Computed properties of Ir2SbAsTe2 (P21)

Ir2SbAsTe2 was derived from IrAsTe (Pca21) by replacing 50% of the As by Sb in an ordered pattern.

Method
Structure relaxed by HSE06 in the program VASP. Relaxed separately: r2SCAN (VASP) and the machine-learned potential MACE-MPA-0.

Computing times, on virtual CPUs of a shared AMD EPYC server
Method | k-points | One run
HSE06 (VASP) | 3×3×3 | not given
r2SCAN (VASP) | 4×4×4 | not given
LAK (VASP) | 4×4×4 | not given
TASK (GPAW) | 4×4×4 | 3.4 min on 8 CPUs
r2SCAN0 (VASP) | 2×2×2 | not given
MACE-MPA-0 | n/a | under 1 s on 1 CPU
One run is the wall time to compute the 12-atom cell from scratch, at fixed geometry with those k-points, plus any analysis of its bands, orbitals and charges, which differs between methods. Semilocal runs correct the energies, forces and stresses of HSE06 (VASP) for a coarse k-mesh, and a single run's time leaves them out.

Spin-orbit coupling is left out of the properties listed below, though the crystal holds Ir, Sb and Te. The HSE06 k-mesh is coarse, which can put its gap about 0.05 eV off.

Properties
Method | Band gap (eV) | Formation energy (eV/atom) | Volume per atom (Å³) | Bulk modulus (GPa)
HSE06 | 1.19 | −0.624 | 20.75 | n/a
r2SCAN | 0.79 | −0.487 | 21.18 | n/a
MACE-MPA-0 | n/a | −0.409 | 21.57 | 129

In HSE06 the gap is indirect. In Quantum ESPRESSO, PBEsol gives a formation energy of −0.381 eV/atom (while in VASP it gives −0.424 eV/atom). r2SCAN0 typically makes a semiconductor's gap 0.7 eV too wide. The hybrid r2SCAN0 in the program VASP disagrees on the band gap, giving 2.11 eV. PBEsol in the program VASP disagrees on the band gap, giving 0.48 eV.

Stability
At 0 K, MACE-MPA-0 finds no imaginary vibration at the zone centre. Its HSE06 energy of mixing from IrAsTe and IrSbTe in the Pca21 structure is +25 meV/atom.

Structure
data_Ir2SbAsTe2
_symmetry_space_group_name_H-M 'P21'
_symmetry_Int_Tables_number 4
_cell_length_a 6.287
_cell_length_b 6.286
_cell_length_c 6.304
_cell_angle_alpha 90
_cell_angle_beta 91.11
_cell_angle_gamma 90
loop_
_atom_site_label
_atom_site_fract_x
_atom_site_fract_y
_atom_site_fract_z
As1 0.1238 0.628 0.1242
Sb1 0.3688 0.1335 0.1155
Te1 0.8811 0.3843 0.3643
Te2 0.378 0.3826 0.6275
Ir1 0.0003 0.9963 0.2372
Ir2 0.4884 0.5069 0.2473